YRhS (F-43m)

This crystal was modelled from YRhTe (F-43m) by replacing Te by S.

r2SCAN: meta-GGA DFT (VASP), gave the structure
HSE06: hybrid DFT (VASP), at the r2SCAN geometry
PBEsol: plane-wave DFT (Quantum ESPRESSO), relaxed for itself
RPA@r2SCAN: random-phase approximation (VASP), at the r2SCAN geometry

Computing times, on virtual CPUs of a shared Intel Xeon server
Method | k-points | One run
r2SCAN (VASP) | 8×8×8 | not given
r2SCAN (GPAW) | 8×8×8 | 47 s on 2 CPUs
PBEsol (Quantum ESPRESSO) | 8×8×8 | not given
rSCAN (GPAW) | 8×8×8 | 39 s on 2 CPUs
SCAN+rVV10 (VASP) | 8×8×8 | not given
HSE06 (VASP) | 5×5×5 | not given
HSE12 (VASP) | 5×5×5 | not given
RPA@r2SCAN (VASP) | n/a | not given
One run is the wall time to compute the 3-atom cell from scratch, at fixed geometry with those k-points, plus any analysis of its bands, orbitals and charges, which differs between methods. The RPA's time for a cell covers about twenty starts of its program, on the primitive cell and several k-meshes, which count as one run.

The formation energy's elemental references include the S8 molecule. The RPA's numerical error is about 5 meV per atom in a crystal with a clear gap and 15 in one without, or at times three times that, so it doesn't resolve smaller differences.

The crystal is cubic (F-43m). Its primitive cell in JSON:
{"lattice_angstrom": [[0.0, 3.0747, 3.0747], [3.0747, 0.0, 3.0747], [3.0747, 3.0747, 0.0]], "species": ["Y", "Rh", "S"], "fractional": [[0.0, 0.0, 0.0], [0.75, 0.75, 0.75], [0.5, 0.5, 0.5]]}

Property | Method and value
Band gap (eV) | r2SCAN gives 0.00, HSE06 gives 0.30, PBEsol gives 0.00
Formation energy (eV/atom) | r2SCAN gives −1.154, PBEsol gives −1.051, RPA@r2SCAN gives −1.104
Volume per atom (Å³) | r2SCAN gives 19.38, PBEsol gives 18.83
Bulk modulus (GPa) | PBEsol gives 118
Shear modulus (GPa) | PBEsol gives 27
Debye temperature from elasticity (K) | PBEsol gives 258
Highest TO phonon at Γ (cm⁻¹) | PBEsol gives 213

It has no band gap in r2SCAN. The hybrid HSE12 in the program VASP disagrees on the band gap, giving 0.55 eV.

At 0 K, PBEsol finds no imaginary vibration at the zone centre, though the machine-learned potential SevenNet-0 finds it unstable, with imaginary vibration at the zone centre (down to 58i cm⁻¹).